Relaxed structures from a DFT study of interstitial H in ZrSiO4 (I41/amd)

They can include metastable forms and reference structures, such as a clean host or a free molecule. Learned potentials proposed many of the starting structures, and made any amorphous part.

A periodic cell (HO64Si16Zr16, charge +1), relaxed in r2SCAN:
97
Lattice="6.6226 -6.6226 5.988 6.6226 6.6226 5.988 -6.6226 -6.6226 5.988" pbc="T T T"
H 1.379 0.313 1.407
O -1.21 -1.63 2.64
O 1.218 -1.729 2.662
Si -0.003 -1.661 3.735
Zr 3.306 1.67 3.754
O 3.285 -0.439 4.137
O 3.336 -2.885 4.165
O -0.031 -2.874 4.811
O 0.023 -0.425 4.786
Zr 0.003 -4.963 5.238
Si 3.304 -1.652 5.227
O 2.112 -4.953 5.645
O -4.543 -4.891 5.629
O -2.093 -5 5.674
O 4.575 -5.033 5.696
O 4.526 1.645 5.652
O 2.088 1.658 5.669
O 2.084 -1.659 6.301
O 4.526 -1.638 6.296
Si 3.321 -4.973 6.731
Si -3.329 -4.937 6.712
Zr -0.007 -1.654 6.732
Zr 6.613 -1.647 6.721
Si 3.312 1.653 6.734
Zr 6.595 4.846 6.725
O 0.016 -6.181 7.141
O 6.573 -3.767 7.119
O 6.598 2.836 7.147
O -0.01 -3.742 7.158
O 6.624 0.417 7.154
O 6.984 -6.199 7.291
O -3.57 -6.19 7.746
O 3.285 -6.188 7.807
O -3.28 -3.751 7.811
O 3.316 -3.749 7.799
O 3.312 0.438 7.808
O 3.328 2.877 7.801
Zr -3.311 -8.317 8.223
Zr 3.294 -8.276 8.236
Si -0.013 -4.968 8.219
Zr 3.298 -1.655 8.226
Si 6.62 1.624 8.235
Si 6.639 -4.864 8.284
O 1.21 -8.282 8.642
O -1.233 -8.245 8.64
O 5.394 -1.654 8.643
O 7.831 -1.686 8.649
O -1.228 -1.625 8.662
O 1.208 -1.644 8.664
O -1.25 -5.016 9.271
O 1.198 -4.959 9.301
O 5.388 -5.01 9.267
O 5.403 1.64 9.304
O 7.843 1.656 9.296
O 7.839 -4.826 9.351
Si -0.01 -8.266 9.707
Zr 3.285 -4.967 9.723
Si 6.609 -1.655 9.721
Si -0.012 -1.638 9.738
Zr 9.928 1.646 9.72
Zr 3.317 1.657 9.718
O 3.331 -9.495 10.141
O 3.292 -7.057 10.15
O 3.31 -2.875 10.146
O 9.916 -0.435 10.146
O 9.949 -2.872 10.158
O 3.281 -0.429 10.155
O -0.025 -9.492 10.77
O 0.001 -7.06 10.792
O -0.038 -2.887 10.788
O 6.574 -2.87 10.801
O -0.003 -0.434 10.844
O 6.627 -0.433 10.789
Zr 0.007 -11.55 11.149
Si 3.307 -8.279 11.22
Zr -0.007 -4.991 11.204
Zr 6.61 -4.963 11.247
Si 3.289 -1.655 11.218
Si 9.926 -1.649 11.223
O 2.074 -4.962 11.647
O 4.518 -4.973 11.634
O 2.082 -8.303 12.288
O 4.527 -8.265 12.294
O 2.058 -1.688 12.286
O 8.706 -1.667 12.292
O 4.501 -1.63 12.302
O 11.149 -1.63 12.297
Si 3.302 -4.976 12.711
Zr 6.61 -1.646 12.706
O 6.613 -6.184 13.133
O 6.601 -3.738 13.138
O 3.297 -6.191 13.787
O 3.313 -3.758 13.788
Zr 3.309 -8.277 14.21
Si 6.613 -4.963 14.197
O 5.402 -4.969 15.282
O 7.835 -4.96 15.266

A periodic cell (HO64Si16Zr16, charge -1), relaxed in r2SCAN:
97
Lattice="6.6226 -6.6226 5.988 6.6226 6.6226 5.988 -6.6226 -6.6226 5.988" pbc="T T T"
O -1.247 -1.787 2.629
O 1.249 -1.785 2.636
Si 0 -1.471 3.676
Zr 3.295 1.655 3.736
O 3.331 -2.887 4.163
O 3.288 -0.447 4.16
O -0.005 -2.793 4.761
O 0.002 -0.435 4.973
Zr -0.001 -4.89 5.198
Si 3.316 -1.667 5.232
O -4.514 -4.97 5.64
O 4.513 -4.97 5.641
O -2.084 -4.972 5.653
O 2.082 -4.97 5.654
O 4.528 1.634 5.652
O 2.088 1.651 5.673
O 2.108 -1.672 6.313
O 4.54 -1.667 6.303
Si -3.308 -4.973 6.723
Si 3.306 -4.972 6.724
Zr -0.001 -1.66 6.718
Si 3.314 1.641 6.731
Zr 6.621 4.919 6.696
Zr 6.622 -1.75 6.759
O 6.623 -6.205 6.98
O -0.001 -6.186 7.145
O -0.001 -3.754 7.133
O 6.623 2.823 7.112
O 6.622 -3.847 7.198
O 6.622 0.385 7.161
O -3.338 -6.193 7.797
O 3.336 -6.193 7.796
O -3.297 -3.753 7.792
O 3.295 -3.752 7.793
O 3.315 0.423 7.801
O 3.306 2.864 7.795
Zr -3.328 -8.294 8.22
Zr 3.327 -8.293 8.219
Si -0.001 -4.971 8.214
Zr 3.311 -1.669 8.222
Si 6.622 1.626 8.209
Si 6.62 -5.168 8.277
O -1.229 -1.69 8.642
O 1.227 -1.689 8.641
O -1.222 -8.288 8.657
O 1.222 -8.288 8.658
O 5.4 -1.677 8.662
O 7.842 -1.676 8.661
H 6.611 -6.632 8.968
O -1.223 -4.978 9.285
O 1.221 -4.978 9.285
O 5.374 -4.852 9.326
O 7.869 -4.858 9.326
O 5.401 1.659 9.282
O 7.843 1.66 9.282
Si -0.001 -8.294 9.728
Zr 3.326 -4.967 9.724
Si -0.001 -1.689 9.7
Si 6.622 -1.644 9.734
Zr 3.311 1.653 9.721
Zr 9.933 1.652 9.722
O 3.336 -7.069 10.147
O 3.302 -2.88 10.149
O 9.938 -2.88 10.148
O 3.316 -0.44 10.143
O 9.927 -0.44 10.142
O 3.295 -9.51 10.152
O 0 -0.46 10.742
O -0.002 -9.51 10.811
O -0.001 -7.077 10.796
O -0.001 -2.906 10.777
O 6.623 -2.84 10.831
O 6.621 -0.403 10.781
Zr -0.001 -11.606 11.222
Si 3.306 -8.289 11.22
Zr -0.001 -5.007 11.214
Zr 6.621 -4.937 11.245
Si 3.314 -1.657 11.214
Si 9.929 -1.658 11.213
O 2.093 -4.989 11.64
O 4.532 -4.972 11.661
O 2.081 -8.291 12.29
O 4.512 -8.29 12.303
O 2.088 -1.666 12.273
O 4.528 -1.652 12.292
O 8.716 -1.651 12.292
O 11.156 -1.667 12.27
Si 3.306 -4.981 12.719
Zr 6.622 -1.633 12.717
O 6.622 -3.737 13.15
O 6.621 -6.184 13.187
O 3.304 -6.199 13.79
O 3.314 -3.759 13.784
Zr 3.31 -8.291 14.21
Si 6.622 -4.954 14.228
O 5.394 -4.951 15.287
O 7.849 -4.95 15.287

A periodic cell (HO64Si16Zr16, atomic moments summing to 0.7 μB), relaxed in r2SCAN:
97
Lattice="6.6226 -6.6226 5.988 6.6226 6.6226 5.988 -6.6226 -6.6226 5.988" pbc="T T T"
O -1.231 -1.738 2.66
O 1.229 -1.734 2.66
Si -0.001 -1.661 3.735
Zr 3.314 1.651 3.733
O 3.319 -2.885 4.159
O 3.295 -0.445 4.156
O -0.001 -2.885 4.811
O -0.001 -0.467 4.868
Zr 0 -4.97 5.228
Si 3.309 -1.664 5.23
O -4.529 -4.97 5.648
O 4.528 -4.97 5.649
O -2.09 -4.981 5.656
O 2.089 -4.982 5.656
O 2.087 1.644 5.657
O 4.529 1.643 5.654
O 2.093 -1.67 6.306
O 4.532 -1.658 6.299
Si -3.314 -4.975 6.725
Si 3.312 -4.975 6.725
Zr -0.001 -1.674 6.74
Zr 6.622 -1.67 6.727
Si 3.309 1.644 6.727
Zr 6.622 4.94 6.711
O 6.623 -6.174 7.087
O 6.623 -3.756 7.144
O 6.622 2.855 7.139
O -0.001 -6.198 7.152
O -0.001 -3.761 7.154
O 6.622 0.421 7.154
O -3.328 -6.195 7.799
O 3.327 -6.195 7.799
O -3.305 -3.755 7.796
O 3.303 -3.755 7.796
O 3.31 0.426 7.799
O 3.306 2.866 7.795
Zr -3.309 -8.29 8.222
Zr 3.307 -8.291 8.222
Si -0.001 -4.98 8.224
Si 6.622 -4.98 8.22
Zr 3.312 -1.665 8.222
Si 6.622 1.644 8.223
O -1.221 -8.283 8.648
O 1.22 -8.283 8.648
O 5.401 -1.669 8.65
O 7.842 -1.669 8.65
O -1.222 -1.671 8.651
O 1.221 -1.671 8.651
H 6.604 -6.633 8.97
O -1.221 -4.98 9.295
O 1.219 -4.98 9.296
O 5.392 -4.904 9.295
O 7.852 -4.908 9.295
O 5.401 1.651 9.293
O 7.842 1.651 9.293
Si -0.001 -8.283 9.718
Zr 3.307 -4.971 9.72
Si -0.001 -1.668 9.719
Si 6.622 -1.662 9.721
Zr 3.312 1.649 9.72
Zr 9.932 1.648 9.721
O 3.303 -9.507 10.147
O 3.327 -7.067 10.144
O 3.306 -2.883 10.148
O 9.937 -2.883 10.148
O 3.311 -0.443 10.144
O 9.934 -0.443 10.144
O -0.001 -9.501 10.79
O -0.001 -7.065 10.791
O -0.001 -2.888 10.793
O 6.622 -2.874 10.804
O 0 -0.447 10.784
O 6.622 -0.439 10.789
Zr -0.001 -11.589 11.204
Si 3.312 -8.287 11.218
Zr -0.001 -4.984 11.218
Zr 6.622 -4.959 11.232
Si 3.31 -1.661 11.216
Si 9.934 -1.661 11.216
O 2.091 -4.98 11.642
O 4.533 -4.978 11.644
O 2.089 -8.281 12.287
O 4.528 -8.292 12.295
O 2.088 -1.662 12.287
O 4.53 -1.66 12.289
O 8.714 -1.66 12.289
O 11.156 -1.661 12.287
Si 3.311 -4.978 12.715
Zr 6.622 -1.656 12.713
O 6.622 -6.194 13.148
O 6.622 -3.752 13.138
O 3.31 -6.197 13.787
O 3.315 -3.756 13.784
Zr 3.309 -8.288 14.21
Si 6.622 -4.972 14.212
O 5.4 -4.969 15.28
O 7.843 -4.969 15.28

A periodic cell (HO168Si42Zr42, charge +1), relaxed in r2SCAN:
253
Lattice="-13.2452 0 5.988 -6.6226 -13.2452 0 3.3113 3.3113 14.9701" pbc="T T T"
O -4.534 -8.291 0.324
Si -3.311 -4.968 0.748
O -6.656 -10.38 1.143
O -6.267 -12.816 1.314
O -9.943 -12.816 1.827
O -3.317 -6.188 1.821
O -3.3 -3.748 1.82
Si -6.623 -4.96 2.249
Si -6.601 -11.476 2.309
Zr -3.326 -1.659 2.253
O -7.84 -8.282 2.667
O -5.408 -8.299 2.671
O -5.408 -1.661 2.675
O -1.206 -1.638 2.65
O -12.026 -11.592 3.321
O -7.851 -11.624 3.292
O -7.843 -4.966 3.321
O -5.403 -4.96 3.319
O -5.397 -11.458 3.372
Zr -9.951 -11.591 3.743
Si -6.627 -8.278 3.749
Zr -9.933 -4.972 3.744
Zr -3.314 -4.968 3.745
Si -6.63 -1.659 3.745
O -9.929 -9.503 4.167
O -9.937 -7.064 4.168
O -3.317 -7.059 4.166
O -9.931 -2.875 4.173
O -3.302 -2.873 4.165
O -3.311 -0.438 4.167
O -13.251 -9.513 4.816
O -6.652 -9.496 4.826
O -13.247 -7.077 4.813
O -6.62 -7.057 4.816
O -6.634 -2.876 4.82
O -6.625 -0.44 4.818
O 0.024 -0.426 4.798
Zr -13.24 -11.6 5.245
Si -9.935 -8.283 5.241
Zr -13.249 -5.007 5.224
Zr -6.625 -4.968 5.242
Si -9.946 -1.656 5.244
Si -3.309 -1.656 5.242
Zr -6.622 -11.586 5.277
O -17.784 -11.527 5.641
O -15.337 -11.619 5.679
O -11.153 -11.593 5.664
O -8.716 -11.591 5.66
O -11.161 -4.973 5.667
O -8.719 -4.975 5.664
O -4.533 -4.962 5.663
O -2.093 -4.967 5.662
O -15.34 -8.281 6.315
O -11.157 -8.289 6.312
O -8.719 -8.277 6.317
O -4.535 -8.281 6.312
O -11.176 -1.68 6.311
O -4.53 -1.661 6.311
O -8.732 -1.64 6.328
O -2.088 -1.647 6.311
Si -16.568 -11.562 6.723
Si -9.934 -11.592 6.737
Zr -13.246 -8.3 6.738
Zr -6.629 -8.274 6.743
Si -9.938 -4.981 6.736
Si -3.312 -4.964 6.735
Zr -13.268 -1.785 6.737
Zr -6.619 -1.661 6.736
O -13.25 -10.383 7.164
O -6.621 -10.374 7.17
O -13.244 -6.215 7.16
O -6.625 -6.187 7.161
O -13.255 -3.794 7.158
O -6.632 -3.748 7.163
O -6.617 0.426 7.16
O 0.002 0.436 7.166
H -11.887 0.311 7.409
O -16.53 -10.373 7.819
O -9.934 -10.374 7.811
O -9.938 -6.194 7.813
O -3.313 -6.184 7.806
O -9.934 -3.759 7.81
O -3.309 -3.745 7.807
O -10.163 0.434 7.763
O -3.313 0.435 7.809
Si -13.248 -11.604 8.236
Zr -16.553 -8.272 8.237
Zr -9.937 -8.284 8.236
Zr -3.312 -8.275 8.229
Si -13.245 -5.012 8.243
Si -6.625 -4.969 8.235
Zr -9.922 -1.696 8.24
Zr -3.31 -1.654 8.236
Si 0.002 1.652 8.246
O -14.467 -8.286 8.661
O -12.028 -8.292 8.661
O -7.844 -8.28 8.661
O -5.405 -8.279 8.66
O -12.023 -1.717 8.656
O -5.405 -1.659 8.655
O -1.217 -1.654 8.658
O -7.844 -1.644 8.661
O -14.486 -11.628 9.287
O -12.036 -11.592 9.313
O -14.466 -4.988 9.307
O -12.024 -4.98 9.307
O -7.844 -4.972 9.307
O -5.405 -4.968 9.305
O -1.22 1.652 9.312
O 1.223 1.653 9.316
Si -13.247 -8.289 9.734
Si -6.624 -8.279 9.733
Zr -9.931 -4.98 9.738
Zr -3.31 -4.958 9.723
Si -13.243 -1.661 9.732
Si -6.62 -1.656 9.733
Si 0.002 -1.655 9.731
Zr -3.313 1.654 9.732
Zr -16.549 -11.574 9.76
O -3.315 -7.051 10.147
O -9.943 -0.437 10.136
O -16.548 -9.495 10.164
O -9.934 -9.502 10.158
O -9.935 -7.064 10.159
O -9.923 -2.878 10.155
O -3.311 -2.87 10.153
O -3.314 -0.433 10.155
O -13.254 -9.509 10.805
O -6.621 -9.498 10.809
O -13.243 -7.068 10.805
O -6.623 -7.061 10.808
O -13.265 -2.876 10.805
O -6.626 -2.877 10.802
O -6.618 -0.438 10.806
O 0.006 -0.436 10.806
Si -16.557 -8.272 11.233
Si -9.935 -8.283 11.231
Si -3.315 -8.272 11.208
Zr -13.246 -4.974 11.233
Zr -6.621 -4.968 11.226
Si -9.932 -1.651 11.223
Si -3.313 -1.652 11.228
Zr -6.616 1.648 11.236
Zr -0.001 1.653 11.234
O -4.53 -4.951 11.645
O -2.089 -4.957 11.648
O -17.77 -11.597 11.67
O -15.336 -11.592 11.655
O -11.152 -4.967 11.651
O -8.711 -4.975 11.654
O -4.53 1.658 11.657
O -2.091 1.656 11.655
O 2.091 1.678 11.672
O -15.339 -8.272 12.305
O -11.152 -8.283 12.305
O -8.713 -8.28 12.303
O -4.525 -8.268 12.298
O -11.153 -1.653 12.294
O -4.531 -1.653 12.302
O -8.714 -1.646 12.296
O -2.092 -1.65 12.3
Zr -13.244 -8.283 12.728
Zr -6.631 -8.284 12.72
Si -9.932 -4.968 12.725
Si -3.31 -4.942 12.713
Zr -13.243 -1.661 12.727
Zr -6.622 -1.659 12.726
Zr -0.003 -1.659 12.724
Si -9.926 1.653 12.74
Si -3.31 1.66 12.727
O -13.244 -6.188 13.148
O -6.625 -3.754 13.146
O -13.242 -3.749 13.148
O -13.249 -10.374 13.155
O -6.626 -10.37 13.154
O -6.601 -6.198 13.158
O -6.626 0.434 13.154
O 0.005 0.435 13.156
O -16.55 -10.37 13.805
O -9.929 -10.367 13.801
O -9.931 -6.188 13.799
O -3.315 -6.171 13.779
O -9.931 -3.747 13.795
O -3.308 -3.737 13.8
O -9.925 0.434 13.81
O -3.312 0.441 13.8
Zr -9.929 -8.277 14.225
Zr -3.302 -8.231 14.151
Si -13.243 -4.969 14.221
Si -6.619 -4.97 14.222
Zr -9.932 -1.658 14.222
Zr -3.312 -1.644 14.221
Si -6.625 1.653 14.228
Si -0.004 1.656 14.225
O -14.464 -8.28 14.648
O -12.021 -8.281 14.648
O -7.814 -8.273 14.639
O -12.024 -1.655 14.645
O -7.842 -1.66 14.647
O -5.402 -1.657 14.649
O -1.22 -1.653 14.647
O -5.351 -8.337 14.689
O -14.463 -4.968 15.292
O -12.023 -4.969 15.293
O -7.838 -4.971 15.295
O -5.398 -4.963 15.294
O -7.843 1.653 15.307
O -5.405 1.655 15.299
O -1.218 1.653 15.302
O 1.222 1.666 15.298
Si -13.243 -8.281 15.717
Si -6.607 -8.287 15.724
Zr -9.932 -4.968 15.716
Zr -3.314 -4.937 15.716
Si -6.623 -1.657 15.721
Zr -9.933 1.654 15.731
Zr -3.316 1.658 15.72
O -16.561 -9.497 16.14
O -9.926 -9.498 16.144
O -9.928 -7.061 16.143
O -9.931 -2.876 16.141
O -3.308 -2.871 16.148
O -3.314 -0.433 16.145
O -9.936 -0.434 16.154
O -13.244 -9.498 16.796
O -13.243 -7.061 16.791
O -6.612 -7.063 16.791
O -13.244 -2.875 16.791
O -6.621 -2.877 16.794
O -6.629 -0.438 16.796
Si -9.932 -8.279 17.216
Zr -13.242 -4.965 17.212
Zr -6.625 -4.967 17.216
Si -9.934 -1.66 17.216
Zr -6.627 1.653 17.222
O -11.152 -4.974 17.637
O -8.713 -4.979 17.64
O -4.537 1.66 17.644
O -8.718 1.671 17.664
O -15.341 -8.273 18.273
O -11.15 -8.282 18.292
O -11.153 -1.669 18.29
O -8.717 -1.665 18.293
Zr -13.233 -8.276 18.698
Si -9.935 -4.985 18.709
Si -9.939 1.673 18.736
O -13.234 -6.188 19.135
O -13.249 -3.749 19.138
O -6.642 2.882 19.151
O -9.95 0.427 19.789
O -9.936 2.878 19.841
Si -13.245 -4.969 20.209
O -12.023 -1.664 20.635

A periodic cell (HO168Si42Zr42, charge -1), relaxed in r2SCAN:
253
Lattice="-13.2452 0 5.988 -6.6226 -13.2452 0 3.3113 3.3113 14.9701" pbc="T T T"
O -4.532 -8.294 0.33
Si -3.313 -4.975 0.745
O -6.621 -12.813 0.996
O -6.624 -10.46 1.215
O -9.899 -12.806 1.819
O -3.309 -6.194 1.818
O -3.329 -3.756 1.815
Si -6.621 -4.994 2.24
Zr -3.288 -1.664 2.239
Si -6.624 -11.784 2.304
O -1.246 -1.777 2.637
O -7.845 -8.294 2.684
O -5.402 -8.293 2.684
O -5.398 -1.655 2.668
H -0.007 0.001 2.994
O -12.022 -11.597 3.317
O -7.841 -4.973 3.314
O -5.404 -4.976 3.318
O -7.871 -11.467 3.352
O -5.376 -11.471 3.351
Zr -9.93 -4.968 3.737
Zr -3.312 -4.959 3.738
Si -6.617 -1.658 3.739
Zr -9.914 -11.582 3.752
Si -6.623 -8.282 3.754
O -9.954 -9.491 4.174
O -9.935 -7.056 4.169
O -3.313 -7.049 4.17
O -9.922 -2.878 4.156
O -3.337 -2.879 4.173
O -3.279 -0.438 4.169
O -13.246 -9.504 4.813
O -13.246 -7.067 4.813
O -6.624 -7.045 4.812
O -6.623 -2.876 4.813
O -6.623 -0.437 4.811
O -6.623 -9.466 4.86
O 0.002 -0.429 4.992
Zr -13.241 -11.593 5.237
Si -9.939 -8.272 5.244
Zr -13.244 -4.981 5.235
Zr -6.619 -4.963 5.236
Si -9.926 -1.657 5.226
Si -3.313 -1.657 5.242
Zr -6.624 -11.559 5.273
O -17.755 -11.574 5.641
O -15.326 -11.6 5.667
O -11.156 -11.593 5.672
O -8.716 -11.577 5.692
O -11.147 -4.972 5.658
O -8.709 -4.969 5.66
O -4.531 -4.967 5.667
O -2.091 -4.949 5.658
O -15.337 -8.276 6.31
O -11.158 -8.273 6.317
O -8.721 -8.269 6.318
O -4.528 -8.268 6.318
O -11.151 -1.665 6.284
O -8.712 -1.65 6.304
O -2.113 -1.667 6.335
O -4.542 -1.643 6.309
Si -16.554 -11.585 6.734
Si -9.942 -11.586 6.75
Zr -13.249 -8.28 6.74
Zr -6.624 -8.262 6.741
Si -9.928 -4.97 6.732
Si -3.308 -4.961 6.734
Zr -13.243 -1.683 6.702
Zr -6.627 -1.651 6.739
O -13.244 -3.776 7.116
O -13.245 -10.367 7.164
O -6.628 -10.348 7.183
O -13.244 -6.197 7.165
O -6.622 -6.176 7.163
O -6.622 -3.74 7.164
O -6.621 0.44 7.165
O -0.005 0.453 7.214
O -16.53 -10.363 7.803
O -9.944 -10.365 7.82
O -9.934 -6.186 7.808
O -3.304 -6.181 7.807
O -9.913 -3.751 7.802
O -3.319 -3.746 7.813
O -9.965 0.441 7.807
O -3.319 0.442 7.825
Si -13.251 -11.585 8.237
Zr -16.556 -8.283 8.238
Zr -9.938 -8.275 8.239
Zr -3.309 -8.274 8.235
Si -13.245 -4.961 8.222
Si -6.621 -4.958 8.236
Zr -9.954 -1.66 8.225
Zr -3.311 -1.654 8.236
Si -6.627 -11.567 8.256
O -11.997 -1.77 8.625
O -14.464 -8.268 8.658
O -12.026 -8.269 8.662
O -7.844 -8.266 8.664
O -5.403 -8.266 8.664
O -5.404 -1.652 8.661
O -1.228 -1.658 8.672
O -7.846 -1.645 8.659
O -14.469 -11.588 9.309
O -12.03 -11.58 9.311
O -14.466 -4.95 9.292
O -7.839 -4.964 9.309
O -5.401 -4.962 9.309
O -12.023 -4.948 9.292
O -1.225 1.682 9.328
O 1.219 1.683 9.321
Zr -16.58 -11.579 9.737
Si -6.623 -8.27 9.735
Si -13.247 -8.249 9.736
Zr -9.933 -4.958 9.727
Zr -3.31 -4.968 9.732
Si -0.002 -1.654 9.732
Si -6.627 -1.648 9.731
Si -13.245 -1.458 9.672
Zr -3.316 1.658 9.742
O -3.309 -7.059 10.15
O -16.54 -9.487 10.161
O -9.936 -9.494 10.161
O -9.934 -7.053 10.158
O -9.909 -2.878 10.16
O -3.317 -2.879 10.16
O -9.967 -0.436 10.157
O -3.316 -0.436 10.164
O -13.247 -9.476 10.805
O -6.625 -9.489 10.806
O -13.246 -7.024 10.799
O -6.626 -7.05 10.806
O -6.622 -2.869 10.804
O -13.245 -2.782 10.762
O -6.619 -0.429 10.804
O -0.003 -0.433 10.804
Zr -13.251 -11.575 11.225
Si -16.555 -8.268 11.231
Si -9.933 -8.273 11.23
Si -3.309 -8.278 11.226
Zr -6.621 -4.962 11.231
Zr -13.246 -4.874 11.197
Si -9.934 -1.656 11.229
Si -3.313 -1.659 11.231
Zr -0.002 1.659 11.23
O -11.153 -4.952 11.644
O 2.093 1.631 11.637
O -17.778 -11.577 11.677
O -15.336 -11.589 11.657
O -8.713 -4.969 11.653
O -4.529 -4.977 11.658
O -2.093 -4.976 11.656
O -4.535 1.656 11.656
O -2.097 1.652 11.659
O -15.336 -8.267 12.304
O -11.152 -8.274 12.301
O -8.714 -8.276 12.302
O -4.535 -8.273 12.287
O -11.134 -1.669 12.322
O -4.532 -1.662 12.304
O -2.092 -1.664 12.301
O -8.705 -1.644 12.295
Si -16.551 -11.586 12.733
Zr -6.618 -8.275 12.726
Zr -13.244 -8.25 12.716
Si -9.937 -4.966 12.721
Si -3.31 -4.973 12.734
Zr -0.002 -1.658 12.723
Zr -13.247 -1.645 12.722
Zr -6.621 -1.649 12.725
Si -3.316 1.647 12.731
O -13.241 -10.358 13.146
O -6.628 -10.373 13.14
O -13.245 -6.174 13.144
O -6.629 -6.181 13.149
O -13.246 -3.74 13.134
O -6.618 0.444 13.146
O -0.009 0.432 13.144
O -6.616 -3.744 13.153
O -16.548 -10.365 13.803
O -9.938 -10.376 13.8
O -9.94 -6.187 13.793
O -3.31 -6.191 13.812
O -9.928 -3.751 13.797
O -3.311 -3.757 13.803
O -9.928 0.44 13.806
O -3.314 0.426 13.801
Zr -9.935 -8.283 14.221
Zr -3.309 -8.286 14.224
Si -13.246 -4.958 14.212
Si -6.62 -4.965 14.225
Zr -9.938 -1.658 14.22
Zr -3.311 -1.682 14.23
Si -6.617 1.666 14.216
Si -0.005 1.654 14.213
O -14.463 -8.268 14.645
O -12.024 -8.27 14.643
O -5.422 -8.263 14.624
O -7.842 -1.657 14.644
O -5.403 -1.658 14.646
O -1.219 -1.664 14.642
O -7.85 -8.288 14.651
O -12.021 -1.659 14.659
O -14.464 -4.954 15.29
O -12.027 -4.956 15.289
O -7.843 -4.961 15.293
O -5.403 -4.98 15.302
O 1.222 1.645 15.269
O -7.836 1.661 15.287
O -5.398 1.657 15.291
O -1.22 1.658 15.289
Si -13.243 -8.273 15.715
Si -6.622 -8.275 15.717
Zr -3.311 -5.058 15.749
Zr -9.935 -4.97 15.715
Si -6.623 -1.66 15.717
Zr -3.304 1.643 15.722
Zr -9.932 1.654 15.716
O -16.552 -9.499 16.143
O -9.936 -9.503 16.142
O -9.934 -7.062 16.142
O -9.93 -2.882 16.141
O -3.31 -2.908 16.148
O -3.308 -0.456 16.142
O -9.931 -0.443 16.14
O -13.241 -9.497 16.782
O -13.241 -7.054 16.787
O -6.648 -7.053 16.786
O -13.247 -2.873 16.796
O -6.622 -2.879 16.789
O -6.621 -0.439 16.786
Si -9.93 -8.283 17.215
Zr -13.247 -4.964 17.215
Zr -6.624 -4.974 17.219
Si -9.933 -1.662 17.212
Zr -6.618 1.655 17.204
O -11.155 -4.97 17.638
O -8.717 -4.968 17.637
O -8.709 1.631 17.618
O -4.526 1.648 17.635
O -15.328 -8.274 18.274
O -11.152 -8.279 18.285
O -11.154 -1.666 18.283
O -8.712 -1.665 18.283
Zr -13.246 -8.277 18.711
Si -9.936 -4.974 18.71
Si -9.929 1.636 18.689
O -13.238 -6.185 19.134
O -13.252 -3.75 19.14
O -6.615 2.872 19.121
O -9.929 2.861 19.732
O -9.929 0.416 19.763
Si -13.249 -4.971 20.212
O -12.028 -1.664 20.628
